Relaxed structures: NiSi

The amount of Au in NiSi was varied, by putting it in place of one Ni atom in cells of 32, 16 and 8 atoms. In each cell the atoms and the lattice relaxed.

Au substituting for Ni in NiSi (Pnma), 6.25% Au, relaxed in PBE (our DFT code):
32
Lattice="-5.2011 0 -5.6454 5.2095 0 -5.6532 -5.2053 -6.8191 0.0039" pbc="T T T"
Si -1.668 -2.555 -10.83
Ni -0.028 -0.904 -10.245
Ni -2.633 -4.245 -9.571
Si -4.365 -5.967 -9.067
Si -6.131 -4.26 -7.986
Si -0.856 -4.189 -8.047
Si -0.925 -0.854 -7.99
Ni -7.77 -5.967 -7.414
Au -2.579 -5.967 -7.409
Ni -2.549 -2.547 -7.408
Ni -5.192 -5.967 -6.712
Ni -5.166 -2.565 -6.707
Ni 0.04 -2.549 -6.711
Si -3.536 -0.848 -6.139
Si -3.568 -4.149 -6.038
Si 1.637 -0.965 -6.042
Si -6.882 -5.967 -5.186
Si -1.672 -2.559 -5.181
Si -1.568 -5.967 -5.017
Ni -5.265 -4.261 -4.574
Ni -0.032 -4.21 -4.596
Ni -0.06 -0.853 -4.578
Ni -2.636 -4.253 -3.873
Ni -2.637 -0.869 -3.921
Ni 2.569 -0.861 -3.877
Si -4.277 -5.967 -3.304
Si 0.958 -2.565 -3.297
Si -4.248 -2.549 -3.293
Si -0.86 -0.926 -2.397
Ni -2.554 -2.567 -1.758
Ni -5.157 -5.967 -1.062
Si -3.54 -4.266 -0.49

Au substituting for Ni in NiSi (Pnma), 12.5% Au, relaxed in PBE (our DFT code):
16
Lattice="-5.2578 -3.4161 0.0097 5.2578 -3.4161 -0.0097 -0.0103 3.4161 5.7204" pbc="T T T"
Si -1.705 -2.562 0.449
Si 3.67 -2.562 0.607
Ni -0.059 -4.197 1.085
Ni -0.059 -0.927 1.085
Ni 2.596 -0.866 1.754
Ni -2.662 -0.842 1.764
Si -4.388 -2.562 2.237
Si 0.957 -2.562 2.416
Si 4.385 -0.925 3.281
Si -0.873 -0.783 3.291
Au -2.624 -2.562 3.935
Ni 2.671 -2.562 3.932
Ni 0.009 -2.562 4.639
Ni 0.011 0.854 4.654
Si 1.623 -0.963 5.312
Si -3.635 -0.745 5.322

Au substituting for Ni in NiSi (Pnma), 25% Au, relaxed in PBE (our DFT code):
8
Lattice="0 -3.502 0 -5.2671 0 0.0287 0.0302 0 -5.8485" pbc="T T T"
Si -1.581 -2.626 -5.245
Ni -0.058 -0.875 -4.713
Ni -2.631 -0.875 -4.078
Si -4.369 -2.626 -3.511
Si -0.768 -0.875 -2.501
Au -2.598 -2.626 -1.82
Ni -5.244 -2.626 -1.069
Si -3.7 -0.875 -0.341

Au substituting for Ni in NiSi (Pnma), 25% Au, relaxed in r2SCAN (VASP):
8
Lattice="0 -3.4783 0 -5.2126 0 0.0291 0.0304 0 -5.8027" pbc="T T T"
Si -1.553 -2.609 -5.205
Ni -0.051 -0.87 -4.669
Ni -2.601 -0.87 -4.051
Si -4.33 -2.609 -3.474
Si -0.765 -0.87 -2.487
Au -2.573 -2.609 -1.798
Ni -5.19 -2.609 -1.073
Si -3.665 -0.87 -0.337
